Orthorhombic Nb4Ir3Rh from first principles

The starting structure is a calculated one from the Alexandria database (agm005994176).

We optimised the atoms and lattice with plane-wave r2SCAN in our DFT code, keeping the symmetry. For comparison we relaxed it with the hybrid HSE06 (our DFT code), PBEsol (our DFT code) and the hybrid HISS+SOC (our DFT code).

Computing times, on virtual CPUs of a shared AMD EPYC server
Method | k-points | One run
r2SCAN (our DFT code) | 9×9×5 | 62 s on 1 CPU
r2SCAN (VASP) | 9×9×5 | not given
PBEsol (our DFT code) | 9×9×5 | 39 s on 1 CPU
r2SCAN+SOC (our DFT code) | 9×9×5 | 81 s on 2 CPUs
HSE06 (our DFT code) | 7×7×4 | 48 s on 4 CPUs
HISS+SOC (our DFT code) | 7×7×4 | 4.2 min on 16 CPUs
One run is the wall time to compute the 8-atom cell from scratch, at fixed geometry with those k-points, plus any analysis of its bands, orbitals and charges, which differs between methods.

HSE06 tends to make a metal's bands too wide and its moments too large, so a GGA is often nearer to measurement. HISS+SOC tends to make a metal's bands too wide and its moments too large, so a GGA is often nearer to measurement. HISS is a doubly range-separated hybrid on PBE, with exact exchange only at middle range. The density of states is a broadened average over interpolated bands, and can be 20% or more from the value at the Fermi level itself.

Property | r2SCAN | HSE06 | PBEsol | HISS+SOC
Formation energy (eV/atom) | −0.557 | −0.631 | −0.509 | n/a
Volume per atom (Å³) | 15.78 | 15.58 | 15.50 | 15.50
Bulk modulus (GPa) | 264 | 275 | 272 | n/a
Density of states at E_F (states/eV per atom) | 0.78 | 0.67 | 0.81 | 0.64
Shear modulus (GPa) | 103 | 106 | 109 | n/a
Debye temperature from elasticity (K) | 362 | 368 | 372 | n/a
Highest phonon at Γ (cm⁻¹) | n/a | n/a | 248 | n/a

It has no band gap in r2SCAN, and the states at the Fermi level are mainly Nb d and Ir d. It has none in HSE06 or HISS+SOC either. The machine-learned potential PET-MAD-S 1.6 disagrees on the shear modulus, giving 71 GPa.

At 0 K, PBEsol finds no imaginary vibration at the zone centre, though the machine-learned potential PET-MAD-S 1.6 finds a vibration that is very soft or unstable.

The crystal is orthorhombic (Pmmm). Its primitive cell in extended XYZ format, in Å:
8
Lattice="3.8635 0 0 0 4.0487 0 0 0 8.0717" pbc="T T T"
Nb 0 0 0
Nb 0 0 4.036
Nb 0 2.024 2.027
Nb 0 2.024 6.045
Rh 1.932 2.024 0
Ir 1.932 2.024 4.036
Ir 1.932 0 2.008
Ir 1.932 0 6.064